Relaxed structures: Ga2AlPAs2

The amount of Si in Ga2AlPAs2 was varied, by putting it in place of one Ga atom (next to 4 As) in cells of 24 and 12 atoms. In each cell the atoms and the lattice relaxed.

Si substituting for Ga (next to 4 As) in Ga2AlPAs2 (P3m1), 12.5% Si, relaxed in PBEsol (VASP):
{"group": "P3m1", "cell": {"a": 7.932, "c": 9.641}, "sites": [["Al", "1b", "1/3", "2/3", 0.6783], ["Al", "3d", 0.3345, 0.1672, 0.6711], ["As", "1a", 0, 0, 0.5791], ["As", "1c", "2/3", "1/3", 0.2431], ["As", "3d", 0.0016, 0.5008, 0.5882], ["As", "3d", 0.1647, 0.3294, 0.2492], ["Ga", "1c", "2/3", "1/3", 0.9876], ["Ga", "3d", 0.1651, 0.3302, 0.9923], ["Ga", "3d", 0.5025, 0.005, 0.3355], ["P", "1b", "1/3", "2/3", 0.9244], ["P", "3d", 0.3316, 0.1658, 0.9159], ["Si", "1a", 0, 0, 0.3309]]}

Si substituting for Ga (next to 4 As) in Ga2AlPAs2 (P3m1), 25% Si, spin-polarized, relaxed in PBEsol (VASP):
12
Lattice="1.996 -3.4572 0 -3.992 0 0 0 0 -18.9519" pbc="T T T"
Ga 0 0 -18.945
P -1.996 -1.152 -18.269
Al -1.996 -1.152 -15.895
As 0 -2.305 -15.075
Ga 0 -2.305 -12.62
As 0 0 -11.802
Ga 0 0 -9.35
P -1.996 -1.152 -8.631
Al -1.996 -1.152 -6.276
As 0 -2.305 -5.474
Si 0 -2.305 -3.114
As 0 0 -2.474
